Computed properties of Li2PtBr6 (Fm-3m)

This crystal was derived from Li2PtH6 (Fm-3m) by replacing H by Br.

VASP relaxed the cell in HSE06, with PBE PAW potentials (Li_sv, Br, Pt), a 520 eV cutoff, Gaussian smearing of 0.02 eV, 25% exact exchange screened at 0.2 1/Å, and energies, forces and stresses corrected to twice the k-points along each axis by r2SCAN's change. A copy was also relaxed with r2SCAN (VASP).

Computing times, on virtual CPUs of a shared AMD EPYC server
Method | k-points | One run
HSE06 (VASP) | 3×3×3 | not given
r2SCAN (VASP) | 5×5×5 | not given
rSCAN (GPAW) | 5×5×5 | 4.4 min on 2 CPUs
DD-RSH-CAM (VASP) | 3×3×3 | not given
One run is the wall time to compute the 9-atom cell from scratch, at fixed geometry with those k-points, plus any analysis of its bands, orbitals and charges, which differs between methods. One run of DD-RSH-CAM (VASP) leaves out the run for its permittivity. Semilocal runs correct the energies, forces and stresses of HSE06 (VASP) for a coarse k-mesh, and a single run's time leaves them out.

A machine-learned potential finds that this structure, once disturbed, distorts and gains at least 160 meV per atom. Spin-orbit coupling is left out of the properties listed below, though the crystal holds Pt. The formation energy's elemental references include the Br2 molecule.

Property | Method and value
Band gap (eV) | HSE06 gives 2.02, r2SCAN gives 1.15
Formation energy (eV/atom) | HSE06 gives −0.826, r2SCAN gives −0.919
Volume per atom (Å³) | HSE06 gives 29.17, r2SCAN gives 28.88
Harmonic-mean electron mass (m_e) | r2SCAN gives 0.408

In HSE06 the gap is nearly direct; the valence edge is mainly Br p. The hybrid DD-RSH-CAM in the program VASP disagrees on the band gap, giving 2.81 eV. LDA in the program GPAW disagrees on the volume per atom, giving 26.31 Å³.

At 0 K, PBEsol in the program VASP finds it unstable, with imaginary vibration at the zone centre (down to 171i cm⁻¹).

The crystal is cubic (Fm-3m). Its primitive cell in POSCAR format:
Li2PtBr6
1.0
3.5935 5.082 -3.5935
3.5935 5.082 3.5935
7.187 0 0
Br Li Pt
6 2 1
Direct
0.7585 0.2415 0.2415
0.2415 0.7585 0.7585
0.2415 0.7585 0.2415
0.7585 0.2415 0.7585
0.2415 0.2415 0.7585
0.7585 0.7585 0.2415
0.25 0.25 0.25
0.75 0.75 0.75
0 0 0